Relaxed structures: Ti2Pd3AlI2

In Ti2Pd3AlI2, every I atom was replaced by Cl or Br. Each began in the structure of Ti2Pd3AlI2, and the atoms and the lattice relaxed within its symmetry.

Ti2Pd3AlBr2 (I-4m2), held on the lattice of Ti2Pd3AlI2, spin-polarized, relaxed in PBE+D3(BJ):
{"group": "I-4m2", "cell": {"a": 3.806, "c": 22.833}, "sites": [["Al", "2b", 0, 0, 0.5], ["Br", "4e", 0, 0, 0.1813], ["Pd", "2a", 0, 0, 0], ["Pd", "4f", 0, 0.5, 0.5826], ["Ti", "4f", 0, 0.5, 0.0984]]}
